Monoclinic BaNaP6 from first principles

This crystal was modelled from BaSrP6 (Cm; itself made from SrP3 by substitution) by replacing Sr by Na.

Method
We optimised the atoms and lattice with plane-wave r2SCAN in VASP, keeping the symmetry. For comparison we relaxed it with PBE (ABINIT) and the machine-learned potential PET-OMat-S.

Computing times, on virtual CPUs of a shared server
Method | k-points | One run
r2SCAN (VASP) | 6×6×7 | not given
r2SCAN (GPAW) | 6×6×7 | 3.8 min on 8 CPUs
PBE (ABINIT) | 6×6×7 | not given
revTPSS (VASP) | 6×6×7 | not given
PET-OMat-S | n/a | under 1 s on 1 CPU
One run is the wall time to compute the 8-atom cell from scratch, at fixed geometry with those k-points, plus any analysis of its bands, orbitals and charges, which differs between methods.

The density of states is a broadened average over interpolated bands, and can be 20% or more from the value at the Fermi level itself. The formation energy's elemental references include orthorhombic P.

Structure
The crystal is monoclinic (Cm). Its primitive cell in POSCAR format:
BaNaP6
1.0
4.737 -3.5377 -0.0262
4.737 3.5377 -0.0262
-2.3833 0 5.5804
P Na Ba
6 1 1
Direct
0.0145 0.0145 0.3208
0.9857 0.9857 0.6697
0.598 0.1057 0.6605
0.8939 0.4005 0.3294
0.4005 0.8939 0.3294
0.1057 0.598 0.6605
0.3436 0.3436 0.1591
0.6582 0.6582 0.8705

Stability
At 0 K, PET-OMat-S finds no imaginary vibration in a supercell of 64 atoms.

Properties
Formation energy (eV/atom): r2SCAN gives −0.529, PBE gives −0.440, PET-OMat-S gives −0.434
Volume per atom (Å³): r2SCAN gives 23.32, PBE gives 23.80, PET-OMat-S gives 23.78
Bulk modulus (GPa): PET-OMat-S gives 29
Density of states at E_F (states/eV per atom): r2SCAN gives 0.18, PBE gives 0.19

It has no band gap in r2SCAN, and the states at the Fermi level are mainly P p.